Relaxed structures: Sn3Bi2

Films of Sn3Bi2 with (0001) faces were cut to different thicknesses. Each has the bulk's composition, and bare surfaces. The in-plane lattice was held at the bulk's, and all atoms relaxed.

The (0001) surface of Sn3Bi2 (P-3m1), 7.0 Å film, relaxed in PBE:
5
Lattice="5.2997 0 0 -2.6499 4.5897 0 0 0 17.6563" pbc="T T F"
Bi 2.65 1.53 7.04
Sn 0 3.06 7.525
Sn 0 0 8.828
Sn 2.65 1.53 10.131
Bi 0 3.06 10.617

The (0001) surface of Sn3Bi2 (P-3m1), 14.0 Å film, relaxed in PBE:
10
Lattice="5.2997 0 0 -2.6499 4.5897 0 0 0 24.6428" pbc="T T F"
Bi 2.65 1.53 7.217
Sn 0 3.06 7.659
Sn 0 0 8.987
Sn 2.65 1.53 10.368
Bi 0 3.06 10.794
Bi 2.65 1.53 13.849
Sn 0 3.06 14.275
Sn 0 0 15.656
Sn 2.65 1.53 16.983
Bi 0 3.06 17.426

The (0001) surface of Sn3Bi2 (P-3m1), 21.0 Å film, relaxed in PBE:
15
Lattice="5.2997 0 0 -2.6499 4.5897 0 0 0 31.6292" pbc="T T F"
Bi 2.65 1.53 7.399
Sn 0 3.06 7.84
Sn 0 0 9.174
Sn 2.65 1.53 10.561
Bi 0 3.06 10.989
Bi 2.65 1.53 14.021
Sn 0 3.06 14.398
Sn 0 0 15.815
Sn 2.65 1.53 17.231
Bi 0 3.06 17.608
Bi 2.65 1.53 20.641
Sn 0 3.06 21.068
Sn 0 0 22.456
Sn 2.65 1.53 23.789
Bi 0 3.06 24.23
